ScSb5Se3Te6 (Cm)

The starting structure is that of Sb2SeTe2 (R-3m), with 1/6 of the Sb replaced by Sc in one ordered arrangement.

Method
We optimised the atoms and lattice with plane-wave HSE06+D3 in VASP, keeping the symmetry. For comparison we relaxed it with r2SCAN+D3(BJ) (our DFT code) and the machine-learned potential MACE-MPA-0+D3(BJ).

Computing times, on virtual CPUs of a shared AMD EPYC server
Method | k-points | One run
HSE06+D3 (VASP) | 3×1×3 | not given
r2SCAN+D3(BJ) (our DFT code) | 6×2×6 | 78 s on 4 CPUs
r2SCAN (our DFT code) | 6×2×6 | 78 s on 2 CPUs
MS1 (VASP) | 6×2×6 | not given
MACE-MPA-0+D3(BJ) | n/a | under 1 s on 1 CPU
One run is the wall time to compute the 15-atom cell from scratch, at fixed geometry with those k-points, plus any analysis of its bands, orbitals and charges, which differs between methods. Semilocal runs correct the energies, forces and stresses of HSE06+D3 (VASP) for a coarse k-mesh, and a single run's time leaves them out.

Spin-orbit coupling is left out of the properties listed below, though the crystal holds Sb and Te. HSE06+D3 (VASP): In tests on layered crystals, this functional mostly had a layer's own lattice within 1%, but put the layers 2 to 3% too far apart. The HSE06+D3 k-mesh is coarse, which can put its gap about 0.1 eV off.

Structure
data_ScSb5Se3Te6
_symmetry_space_group_name_H-M 'Cm'
_symmetry_Int_Tables_number 8
_cell_length_a 21.654
_cell_length_b 4.134
_cell_length_c 11.202
_cell_angle_alpha 90
_cell_angle_beta 115.29
_cell_angle_gamma 90
loop_
_atom_site_label
_atom_site_fract_x
_atom_site_fract_y
_atom_site_fract_z
Sc1 0.9266 0 0.6585
Se1 0.3434 0 0.5149
Se2 0.9948 0 0.5066
Se3 0.6666 0 0.4955
Sb1 0.0735 0 0.328
Sb2 0.5932 0 0.6854
Sb3 0.7363 0 0.3243
Sb4 0.2639 0 0.6828
Sb5 0.4043 0 0.3199
Te1 0.1889 0 0.8484
Te2 0.4793 0 0.1535
Te3 0.8576 0 0.839
Te4 0.1453 0 0.1573
Te5 0.5155 0 0.8345
Te6 0.8108 0 0.1516

Stability
At 0 K, MACE-MPA-0+D3(BJ) finds no imaginary vibration in a supercell of 60 atoms.

Properties
Property | Method and value
Band gap (eV) | HSE06+D3 gives 0.85, r2SCAN+D3(BJ) gives 0.70
Formation energy (eV/atom) | r2SCAN+D3(BJ) gives −0.435, MACE-MPA-0+D3(BJ) gives −0.404
Volume per atom (Å³) | HSE06+D3 gives 30.22, r2SCAN+D3(BJ) gives 30.59, MACE-MPA-0+D3(BJ) gives 29.60
Bulk modulus (GPa) | MACE-MPA-0+D3(BJ) gives 31